Relaxed structures: SrZrF6

In SrZrF6, every Sr atom was replaced by Ba or Pb. Each began in the structure of SrZrF6, and the atoms and the lattice relaxed within its symmetry.

SrZrF6 (Fm-3m), relaxed in HSE06 (VASP):
{"group": "Fm-3m", "cell": {"a": 8.876}, "sites": [["F", "24e", 0, 0, 0.2732], ["Sr", "4a", 0, 0, 0], ["Zr", "4b", 0, 0, 0.5]]}

SrZrF6 (Fm-3m), relaxed in LDA (SIESTA):
{"group": "Fm-3m", "cell": {"a": 8.722}, "sites": [["F", "24e", 0, 0, 0.2711], ["Sr", "4a", 0, 0, 0], ["Zr", "4b", 0, 0, 0.5]]}

BaZrF6 (Fm-3m), relaxed in PBEsol (Quantum ESPRESSO) (doubtful: two programs disagree under PBEsol):
{"group": "Fm-3m", "cell": {"a": 9.193}, "sites": [["Ba", "4a", 0, 0, 0], ["F", "24e", 0, 0, 0.2812], ["Zr", "4b", 0, 0, 0.5]]}

BaZrF6 (Fm-3m), relaxed in LDA (SIESTA):
{"group": "Fm-3m", "cell": {"a": 9.063}, "sites": [["Ba", "4a", 0, 0, 0], ["F", "24e", 0, 0, 0.2795], ["Zr", "4b", 0, 0, 0.5]]}

PbZrF6 (Fm-3m), relaxed in LDA (SIESTA):
{"group": "Fm-3m", "cell": {"a": 8.834}, "sites": [["F", "24e", 0, 0, 0.2739], ["Pb", "4a", 0, 0, 0], ["Zr", "4b", 0, 0, 0.5]]}

BaZrF6 (Fm-3m), held on the lattice of SrZrF6, relaxed in HSE06 (VASP):
{"group": "Fm-3m", "cell": {"a": 8.876}, "sites": [["Ba", "4a", 0, 0, 0], ["F", "24e", 0, 0, 0.2768], ["Zr", "4b", 0, 0, 0.5]]}

BaZrF6 (Fm-3m), held on the lattice of SrZrF6, relaxed in PBEsol (Quantum ESPRESSO):
{"group": "Fm-3m", "cell": {"a": 8.825}, "sites": [["Ba", "4a", 0, 0, 0], ["F", "24e", 0, 0, 0.2764], ["Zr", "4b", 0, 0, 0.5]]}

BaZrF6 (Fm-3m), held on the lattice of SrZrF6, relaxed in r2SCAN (VASP):
{"group": "Fm-3m", "cell": {"a": 8.869}, "sites": [["Ba", "4a", 0, 0, 0], ["F", "24e", 0, 0, 0.2763], ["Zr", "4b", 0, 0, 0.5]]}

BaZrF6 (Fm-3m), held on the lattice of SrZrF6, relaxed in LDA (SIESTA):
{"group": "Fm-3m", "cell": {"a": 8.723}, "sites": [["Ba", "4a", 0, 0, 0], ["F", "24e", 0, 0, 0.2752], ["Zr", "4b", 0, 0, 0.5]]}
